Relaxed structures: Ga4Al4N7P

Biaxial strain was applied to Ga4Al4N7P in the (010) plane. Positive strain is tensile. Indices refer to the conventional cell of the ordered crystal (Cm). The atoms and the rest of the lattice relaxed, so that the only stress is the imposed one.

Ga4Al4N7P (Cm), -2.4% biaxial strain in the (010) plane, relaxed in PBEsol (VASP):
{"group": "Cm", "cell": {"a": 21.236, "b": 3.283, "c": 5.468, "beta": 104.72}, "sites": [["Al", "2a", 0.1281, 0.5, 0.301], ["Al", "2a", 0.1304, 0, 0.7934], ["Al", "2a", 0.2447, 0.5, 0.0745], ["Al", "2a", 0.3638, 0.5, 0.496], ["Ga", "2a", 0.0015, 0, 0.338], ["Ga", "2a", 0.0169, 0.5, 0.849], ["Ga", "2a", 0.2495, 0, 0.581], ["Ga", "2a", 0.3699, 0, 0.0678], ["N", "2a", 0.0359, 0.5, 0.2167], ["N", "2a", 0.0402, 0, 0.7032], ["N", "2a", 0.1537, 0.5, 0.9844], ["N", "2a", 0.1553, 0, 0.4832], ["N", "2a", 0.2734, 0, 0.9554], ["N", "2a", 0.2737, 0.5, 0.4296], ["N", "2a", 0.4045, 0.5, 0.2392], ["P", "2a", 0.4086, 0, 0.7376]]}

Ga4Al4N7P (Cm), -1.2% biaxial strain in the (010) plane, relaxed in PBEsol (VASP):
{"group": "Cm", "cell": {"a": 21.497, "b": 3.254, "c": 5.535, "beta": 104.72}, "sites": [["Al", "2a", 0.1278, 0.5, 0.3001], ["Al", "2a", 0.13, 0, 0.7928], ["Al", "2a", 0.2446, 0.5, 0.0754], ["Al", "2a", 0.3638, 0.5, 0.4956], ["Ga", "2a", 0.0015, 0, 0.3379], ["Ga", "2a", 0.0162, 0.5, 0.8483], ["Ga", "2a", 0.2492, 0, 0.5815], ["Ga", "2a", 0.3696, 0, 0.0664], ["N", "2a", 0.0362, 0.5, 0.2139], ["N", "2a", 0.0404, 0, 0.7009], ["N", "2a", 0.1541, 0.5, 0.9869], ["N", "2a", 0.1555, 0, 0.4859], ["N", "2a", 0.2737, 0, 0.9537], ["N", "2a", 0.2742, 0.5, 0.4283], ["N", "2a", 0.4047, 0.5, 0.2421], ["P", "2a", 0.4087, 0, 0.7405]]}

Ga4Al4N7P (Cm), +1.2% biaxial strain in the (010) plane, relaxed in PBEsol (VASP):
{"group": "Cm", "cell": {"a": 22.019, "b": 3.204, "c": 5.67, "beta": 104.72}, "sites": [["Al", "2a", 0.1275, 0.5, 0.2986], ["Al", "2a", 0.1294, 0, 0.7922], ["Al", "2a", 0.2444, 0.5, 0.0766], ["Al", "2a", 0.3635, 0.5, 0.4936], ["Ga", "2a", 0.0016, 0, 0.3382], ["Ga", "2a", 0.0152, 0.5, 0.8478], ["Ga", "2a", 0.2485, 0, 0.582], ["Ga", "2a", 0.3692, 0, 0.064], ["N", "2a", 0.0367, 0.5, 0.2098], ["N", "2a", 0.0407, 0, 0.6982], ["N", "2a", 0.1548, 0.5, 0.9908], ["N", "2a", 0.1558, 0, 0.49], ["N", "2a", 0.2742, 0, 0.951], ["N", "2a", 0.2749, 0.5, 0.426], ["N", "2a", 0.4047, 0.5, 0.2462], ["P", "2a", 0.4088, 0, 0.745]]}

Ga4Al4N7P (Cm), +2.4% biaxial strain in the (010) plane, relaxed in PBEsol (VASP):
{"group": "Cm", "cell": {"a": 22.28, "b": 3.182, "c": 5.737, "beta": 104.72}, "sites": [["Al", "2a", 0.1274, 0.5, 0.2981], ["Al", "2a", 0.1293, 0, 0.7921], ["Al", "2a", 0.2444, 0.5, 0.0768], ["Al", "2a", 0.3633, 0.5, 0.4924], ["Ga", "2a", 0.0019, 0, 0.3386], ["Ga", "2a", 0.0148, 0.5, 0.8477], ["Ga", "2a", 0.2482, 0, 0.582], ["Ga", "2a", 0.369, 0, 0.0631], ["N", "2a", 0.037, 0.5, 0.2082], ["N", "2a", 0.0409, 0, 0.6976], ["N", "2a", 0.1551, 0.5, 0.9923], ["N", "2a", 0.1558, 0, 0.4914], ["N", "2a", 0.2743, 0, 0.9498], ["N", "2a", 0.2752, 0.5, 0.425], ["N", "2a", 0.4045, 0.5, 0.2477], ["P", "2a", 0.4089, 0, 0.747]]}

Ga4Al4N7P (Cm), +2.4% biaxial strain in the (010) plane, other dimensions held, relaxed in PBEsol (VASP):
{"group": "Cm", "cell": {"a": 22.28, "b": 3.227, "c": 5.737, "beta": 104.72}, "sites": [["Al", "2a", 0.1275, 0.5, 0.2984], ["Al", "2a", 0.1294, 0, 0.7924], ["Al", "2a", 0.2445, 0.5, 0.0765], ["Al", "2a", 0.3636, 0.5, 0.4936], ["Ga", "2a", 0.0021, 0, 0.3388], ["Ga", "2a", 0.0148, 0.5, 0.8474], ["Ga", "2a", 0.2483, 0, 0.5814], ["Ga", "2a", 0.3693, 0, 0.0637], ["N", "2a", 0.0369, 0.5, 0.2093], ["N", "2a", 0.0408, 0, 0.6991], ["N", "2a", 0.155, 0.5, 0.9911], ["N", "2a", 0.1557, 0, 0.4902], ["N", "2a", 0.2742, 0, 0.9507], ["N", "2a", 0.2751, 0.5, 0.4257], ["N", "2a", 0.4042, 0.5, 0.2465], ["P", "2a", 0.4086, 0, 0.7451]]}
